Relaxed structures: Ta4ZnGaC2

Films of Ta4ZnGaC2 with (11-20) faces were cut to different thicknesses. Each has the bulk's composition, and bare surfaces. The in-plane lattice was held at the bulk's, and all atoms relaxed.

The (11-20) surface of Ta4ZnGaC2 (P-6m2), 4.6 Å film, relaxed in r2SCAN:
24
Lattice="13.5718 0 0 0 5.389 0 0 0 16.0997" pbc="T T F"
C 3.427 4.497 6.527
C 10.145 4.497 6.527
Ta 2.359 0.846 6.589
Ta 11.213 0.846 6.589
Ga 6.786 1.231 6.609
Ta 4.496 2.746 6.551
Ta 9.076 2.746 6.551
Zn 0 2.332 6.755
Ta 4.712 0.031 8.05
Ta 8.859 0.031 8.05
C 3.443 1.823 8.05
C 10.129 1.823 8.05
Ta 2.163 3.616 8.05
Ga 6.786 3.574 8.05
Ta 11.409 3.616 8.05
Zn 0 5.284 8.05
Zn 0 2.332 9.345
Ta 2.359 0.846 9.511
Ta 11.213 0.846 9.511
Ga 6.786 1.231 9.491
Ta 4.496 2.746 9.548
Ta 9.076 2.746 9.548
C 3.427 4.497 9.573
C 10.145 4.497 9.573

The (11-20) surface of Ta4ZnGaC2 (P-6m2), 4.6 Å film, relaxed in PBEsol:
24
Lattice="13.4831 0 0 0 5.3701 0 0 0 16.0997" pbc="T T F"
C 3.402 4.482 6.532
C 10.081 4.482 6.532
Ta 2.316 0.839 6.608
Ta 11.167 0.839 6.608
Ga 6.742 1.193 6.612
Ta 4.477 2.737 6.568
Ta 9.006 2.737 6.568
Zn 0 2.355 6.752
Ta 4.669 0.031 8.05
Ta 8.814 0.031 8.05
C 3.412 1.813 8.05
C 10.071 1.813 8.05
Ta 2.151 3.603 8.05
Ga 6.742 3.569 8.05
Ta 11.332 3.603 8.05
Zn 0 5.275 8.05
Zn 0 2.355 9.347
Ta 2.316 0.839 9.492
Ta 11.167 0.839 9.492
Ga 6.742 1.193 9.488
Ta 4.477 2.737 9.532
Ta 9.006 2.737 9.532
C 3.402 4.482 9.567
C 10.081 4.482 9.567

The (11-20) surface of Ta4ZnGaC2 (P-6m2), 6.2 Å film, relaxed in r2SCAN:
32
Lattice="13.5718 0 0 0 5.389 0 0 0 17.6496" pbc="T T F"
Ta 2.336 0.87 6.519
Ta 11.235 0.87 6.519
Ta 4.465 2.758 6.548
Ta 9.107 2.758 6.548
C 3.364 4.5 6.554
C 10.208 4.5 6.554
Ga 6.786 1.256 6.86
Zn 0 2.21 7.208
Zn 0 5.202 7.715
Ga 6.786 3.735 7.761
Ta 4.643 0.021 8.066
Ta 8.929 0.021 8.066
C 3.4 1.813 8.076
C 10.171 1.813 8.076
Ta 2.157 3.598 8.1
Ta 11.415 3.598 8.1
Ta 2.157 0.903 9.55
Ta 11.415 0.903 9.55
Ta 4.643 2.715 9.584
Ta 8.929 2.715 9.584
C 3.4 4.508 9.574
C 10.171 4.508 9.574
Ga 6.786 1.04 9.888
Zn 0 2.507 9.935
Zn 0 4.904 10.442
Ga 6.786 3.95 10.79
Ta 4.465 0.063 11.102
Ta 9.107 0.063 11.102
C 3.364 1.806 11.096
C 10.208 1.806 11.096
Ta 2.336 3.564 11.131
Ta 11.235 3.564 11.131

The (11-20) surface of Ta4ZnGaC2 (P-6m2), 6.2 Å film, relaxed in PBEsol:
32
Lattice="13.4831 0 0 0 5.3701 0 0 0 17.6496" pbc="T T F"
Ta 2.312 0.867 6.538
Ta 11.171 0.867 6.538
Ta 4.456 2.753 6.562
Ta 9.027 2.753 6.562
C 3.342 4.487 6.556
C 10.141 4.487 6.556
Ga 6.742 1.225 6.812
Zn 0 2.211 7.233
Zn 0 5.176 7.703
Ga 6.742 3.705 7.786
Ta 4.617 0.025 8.063
Ta 8.866 0.025 8.063
C 3.39 1.813 8.075
C 10.093 1.813 8.075
Ta 2.155 3.587 8.108
Ta 11.328 3.587 8.108
Ta 2.155 0.902 9.541
Ta 11.328 0.902 9.541
Ta 4.617 2.71 9.587
Ta 8.866 2.71 9.587
C 3.39 4.498 9.575
C 10.093 4.498 9.575
Ga 6.742 1.02 9.864
Zn 0 2.491 9.947
Zn 0 4.896 10.417
Ga 6.742 3.91 10.837
Ta 4.456 0.068 11.088
Ta 9.027 0.068 11.088
C 3.342 1.802 11.094
C 10.141 1.802 11.094
Ta 2.312 3.552 11.111
Ta 11.171 3.552 11.111

The (11-20) surface of Ta4ZnGaC2 (P-6m2), 7.7 Å film, relaxed in r2SCAN:
40
Lattice="13.5718 0 0 0 5.389 0 0 0 19.1995" pbc="T T F"
Ta 4.505 2.736 6.524
Ta 9.067 2.736 6.524
C 3.387 4.483 6.512
C 10.184 4.483 6.512
Ta 2.339 0.867 6.567
Ta 11.233 0.867 6.567
Ga 6.786 1.189 6.575
Zn 0 2.279 7.041
Ga 6.786 3.619 7.851
Ta 4.683 0.037 7.972
Ta 8.888 0.037 7.972
Ta 2.213 3.583 8.029
Ta 11.358 3.583 8.029
Zn 0 5.272 8.032
C 3.449 1.819 8.081
C 10.123 1.819 8.081
Ta 2.242 0.912 9.6
Ga 6.786 0.916 9.6
Ta 11.33 0.912 9.6
Ta 4.664 2.721 9.6
Ta 8.908 2.721 9.6
Zn 0 2.771 9.6
C 3.454 4.515 9.6
C 10.117 4.515 9.6
C 3.449 1.819 11.118
C 10.123 1.819 11.118
Ta 4.683 0.037 11.227
Ta 8.888 0.037 11.227
Ta 2.213 3.583 11.17
Ta 11.358 3.583 11.17
Zn 0 5.272 11.168
Ga 6.786 3.619 11.349
Zn 0 2.279 12.158
Ta 2.339 0.867 12.633
Ta 11.233 0.867 12.633
Ga 6.786 1.189 12.625
Ta 4.505 2.736 12.675
Ta 9.067 2.736 12.675
C 3.387 4.483 12.687
C 10.184 4.483 12.687

The (11-20) surface of Ta4ZnGaC2 (P-6m2), 7.7 Å film, relaxed in PBEsol:
40
Lattice="13.4831 0 0 0 5.3701 0 0 0 19.1995" pbc="T T F"
C 3.367 4.469 6.519
C 10.116 4.469 6.519
Ta 2.307 0.856 6.579
Ta 11.176 0.856 6.579
Ga 6.742 1.161 6.602
Ta 4.488 2.731 6.552
Ta 8.996 2.731 6.552
Zn 0 2.298 7.029
Ga 6.742 3.604 7.882
Ta 4.639 0.034 7.994
Ta 8.844 0.034 7.994
Ta 2.192 3.574 8.035
Ta 11.291 3.574 8.035
Zn 0 5.263 8
C 3.412 1.808 8.078
C 10.071 1.808 8.078
Ta 2.215 0.908 9.6
Ga 6.742 0.921 9.6
Ta 11.268 0.908 9.6
Ta 4.615 2.707 9.6
Ta 8.868 2.707 9.6
Zn 0 2.771 9.6
C 3.415 4.496 9.6
C 10.068 4.496 9.6
C 3.412 1.808 11.121
C 10.071 1.808 11.121
Ta 4.639 0.034 11.206
Ta 8.844 0.034 11.206
Ta 2.192 3.574 11.165
Ta 11.291 3.574 11.165
Zn 0 5.263 11.2
Ga 6.742 3.604 11.318
Zn 0 2.298 12.171
Ta 2.307 0.856 12.62
Ta 11.176 0.856 12.62
Ga 6.742 1.161 12.597
Ta 4.488 2.731 12.648
Ta 8.996 2.731 12.648
C 3.367 4.469 12.681
C 10.116 4.469 12.681
